Relaxed structures: Cu2PdSn

Biaxial strain was applied to Cu2PdSn in the (001) plane. Positive strain is tensile. Indices refer to the conventional cell of the ordered crystal (P21/m). The atoms and the rest of the lattice relaxed, so that the only stress is the imposed one.

Cu2PdSn (P21/m), -1% biaxial strain in the (001) plane, relaxed in r2SCAN (VASP):
{"group": "P2_1/m", "cell": {"a": 4.751, "b": 4.406, "c": 5.605, "beta": 91.29}, "sites": [["Cu", "2e", 0.1558, 0.25, 0.0012], ["Cu", "2e", 0.3032, 0.75, 0.2387], ["Pd", "2e", 0.193, 0.25, 0.4991], ["Sn", "2e", 0.3263, 0.75, 0.7571]]}

Cu2PdSn (P21/m), -1% biaxial strain in the (001) plane, relaxed in PBEsol (VASP):
{"group": "P2_1/m", "cell": {"a": 4.735, "b": 4.378, "c": 5.553, "beta": 91.27}, "sites": [["Cu", "2e", 0.155, 0.25, 0.002], ["Cu", "2e", 0.3023, 0.75, 0.2404], ["Pd", "2e", 0.1906, 0.25, 0.5], ["Sn", "2e", 0.329, 0.75, 0.7572]]}

Cu2PdSn (P21/m), -0.5% biaxial strain in the (001) plane, relaxed in r2SCAN (VASP):
{"group": "P2_1/m", "cell": {"a": 4.775, "b": 4.428, "c": 5.569, "beta": 91.28}, "sites": [["Cu", "2e", 0.1547, 0.25, 0.0013], ["Cu", "2e", 0.3031, 0.75, 0.2401], ["Pd", "2e", 0.1918, 0.25, 0.4997], ["Sn", "2e", 0.3276, 0.75, 0.7568]]}

Cu2PdSn (P21/m), -0.5% biaxial strain in the (001) plane, relaxed in PBEsol (VASP):
{"group": "P2_1/m", "cell": {"a": 4.759, "b": 4.4, "c": 5.518, "beta": 91.27}, "sites": [["Cu", "2e", 0.1537, 0.25, 0.0022], ["Cu", "2e", 0.3025, 0.75, 0.2413], ["Pd", "2e", 0.1894, 0.25, 0.5006], ["Sn", "2e", 0.3304, 0.75, 0.7568]]}

Cu2PdSn (P21/m), +0.5% biaxial strain in the (001) plane, relaxed in r2SCAN (VASP):
{"group": "P2_1/m", "cell": {"a": 4.823, "b": 4.473, "c": 5.502, "beta": 91.28}, "sites": [["Cu", "2e", 0.1522, 0.25, 0.002], ["Cu", "2e", 0.3025, 0.75, 0.2418], ["Pd", "2e", 0.1899, 0.25, 0.5009], ["Sn", "2e", 0.3303, 0.75, 0.7561]]}

Cu2PdSn (P21/m), +0.5% biaxial strain in the (001) plane, relaxed in PBEsol (VASP):
{"group": "P2_1/m", "cell": {"a": 4.807, "b": 4.444, "c": 5.452, "beta": 91.34}, "sites": [["Cu", "2e", 0.1513, 0.25, 0.0027], ["Cu", "2e", 0.3021, 0.75, 0.2431], ["Pd", "2e", 0.1879, 0.25, 0.5016], ["Sn", "2e", 0.3328, 0.75, 0.7562]]}

Cu2PdSn (P21/m), +1% biaxial strain in the (001) plane, relaxed in r2SCAN (VASP):
{"group": "P2_1/m", "cell": {"a": 4.847, "b": 4.495, "c": 5.472, "beta": 91.31}, "sites": [["Cu", "2e", 0.151, 0.25, 0.0026], ["Cu", "2e", 0.3018, 0.75, 0.2425], ["Pd", "2e", 0.1893, 0.25, 0.5017], ["Sn", "2e", 0.3315, 0.75, 0.7557]]}

Cu2PdSn (P21/m), +1% biaxial strain in the (001) plane, relaxed in PBEsol (VASP):
{"group": "P2_1/m", "cell": {"a": 4.831, "b": 4.466, "c": 5.423, "beta": 91.4}, "sites": [["Cu", "2e", 0.1503, 0.25, 0.003], ["Cu", "2e", 0.3017, 0.75, 0.244], ["Pd", "2e", 0.1873, 0.25, 0.5021], ["Sn", "2e", 0.3338, 0.75, 0.756]]}

Cu2PdSn (P21/m), +1% biaxial strain in the (001) plane, other dimensions held, relaxed in r2SCAN (VASP):
{"group": "P2_1/m", "cell": {"a": 4.847, "b": 4.495, "c": 5.535, "beta": 91.26}, "sites": [["Cu", "2e", 0.152, 0.25, 0.0021], ["Cu", "2e", 0.3011, 0.75, 0.2417], ["Pd", "2e", 0.1907, 0.25, 0.501], ["Sn", "2e", 0.3297, 0.75, 0.7555]]}

Cu2PdSn (P21/m), +1% biaxial strain in the (001) plane, other dimensions held, relaxed in PBEsol (VASP):
{"group": "P2_1/m", "cell": {"a": 4.831, "b": 4.466, "c": 5.484, "beta": 91.32}, "sites": [["Cu", "2e", 0.1512, 0.25, 0.0032], ["Cu", "2e", 0.3006, 0.75, 0.2431], ["Pd", "2e", 0.1884, 0.25, 0.5019], ["Sn", "2e", 0.3324, 0.75, 0.7557]]}
